Relaxed structures: Sc2AlN3

A uniaxial stress strained Sc2AlN3 along [010]. Positive strain is tensile. The atoms and the rest of the lattice relaxed, so that the only stress is the imposed one.

Sc2AlN3 (Immm), +1.2% uniaxial strain along [010], relaxed in HSE06 (VASP):
{"group": "Immm", "cell": {"a": 3.058, "b": 4.486, "c": 9.159}, "sites": [["Al", "2a", 0, 0, 0], ["N", "2d", 0, 0.5, 0], ["N", "4j", 0, 0.5, 0.345], ["Sc", "4i", 0, 0, 0.3338]]}

Sc2AlN3 (Immm), +1.2% uniaxial strain along [010], relaxed in PBEsol (Quantum ESPRESSO):
{"group": "Immm", "cell": {"a": 3.051, "b": 4.466, "c": 9.121}, "sites": [["Al", "2a", 0, 0, 0], ["N", "2d", 0, 0.5, 0], ["N", "4j", 0, 0.5, 0.3441], ["Sc", "4i", 0, 0, 0.3333]]}

Sc2AlN3 (Immm), +1.2% uniaxial strain along [010], relaxed in r2SCAN (VASP):
{"group": "Immm", "cell": {"a": 3.063, "b": 4.499, "c": 9.182}, "sites": [["Al", "2a", 0, 0, 0], ["N", "2d", 0, 0.5, 0], ["N", "4j", 0, 0.5, 0.3457], ["Sc", "4i", 0, 0, 0.3336]]}

Sc2AlN3 (Immm), +2.4% uniaxial strain along [010], relaxed in HSE06 (VASP):
{"group": "Immm", "cell": {"a": 3.05, "b": 4.539, "c": 9.135}, "sites": [["Al", "2a", 0, 0, 0], ["N", "2d", 0, 0.5, 0], ["N", "4j", 0, 0.5, 0.3452], ["Sc", "4i", 0, 0, 0.3335]]}

Sc2AlN3 (Immm), +2.4% uniaxial strain along [010], relaxed in PBEsol (Quantum ESPRESSO):
{"group": "Immm", "cell": {"a": 3.043, "b": 4.519, "c": 9.098}, "sites": [["Al", "2a", 0, 0, 0], ["N", "2d", 0, 0.5, 0], ["N", "4j", 0, 0.5, 0.3443], ["Sc", "4i", 0, 0, 0.333]]}

Sc2AlN3 (Immm), +2.4% uniaxial strain along [010], relaxed in r2SCAN (VASP):
{"group": "Immm", "cell": {"a": 3.055, "b": 4.552, "c": 9.158}, "sites": [["Al", "2a", 0, 0, 0], ["N", "2d", 0, 0.5, 0], ["N", "4j", 0, 0.5, 0.3459], ["Sc", "4i", 0, 0, 0.3333]]}

Sc2AlN3 (Immm), +3.6% uniaxial strain along [010], relaxed in HSE06 (VASP):
{"group": "Immm", "cell": {"a": 3.043, "b": 4.593, "c": 9.111}, "sites": [["Al", "2a", 0, 0, 0], ["N", "2d", 0, 0.5, 0], ["N", "4j", 0, 0.5, 0.3454], ["Sc", "4i", 0, 0, 0.3332]]}

Sc2AlN3 (Immm), +3.6% uniaxial strain along [010], relaxed in PBEsol (Quantum ESPRESSO):
{"group": "Immm", "cell": {"a": 3.036, "b": 4.572, "c": 9.076}, "sites": [["Al", "2a", 0, 0, 0], ["N", "2d", 0, 0.5, 0], ["N", "4j", 0, 0.5, 0.3445], ["Sc", "4i", 0, 0, 0.3328]]}

Sc2AlN3 (Immm), +3.6% uniaxial strain along [010], relaxed in r2SCAN (VASP):
{"group": "Immm", "cell": {"a": 3.048, "b": 4.606, "c": 9.135}, "sites": [["Al", "2a", 0, 0, 0], ["N", "2d", 0, 0.5, 0], ["N", "4j", 0, 0.5, 0.3461], ["Sc", "4i", 0, 0, 0.333]]}

Sc2AlN3 (Immm), +3.6% uniaxial strain along [010], other dimensions held, relaxed in HSE06 (VASP):
{"group": "Immm", "cell": {"a": 3.066, "b": 4.593, "c": 9.186}, "sites": [["Al", "2a", 0, 0, 0], ["N", "2d", 0, 0.5, 0], ["N", "4j", 0, 0.5, 0.3452], ["Sc", "4i", 0, 0, 0.3336]]}

Sc2AlN3 (Immm), +3.6% uniaxial strain along [010], other dimensions held, relaxed in PBEsol (Quantum ESPRESSO):
{"group": "Immm", "cell": {"a": 3.058, "b": 4.572, "c": 9.147}, "sites": [["Al", "2a", 0, 0, 0], ["N", "2d", 0, 0.5, 0], ["N", "4j", 0, 0.5, 0.3443], ["Sc", "4i", 0, 0, 0.3331]]}

Sc2AlN3 (Immm), +3.6% uniaxial strain along [010], other dimensions held, relaxed in r2SCAN (VASP):
{"group": "Immm", "cell": {"a": 3.071, "b": 4.606, "c": 9.208}, "sites": [["Al", "2a", 0, 0, 0], ["N", "2d", 0, 0.5, 0], ["N", "4j", 0, 0.5, 0.3459], ["Sc", "4i", 0, 0, 0.3334]]}
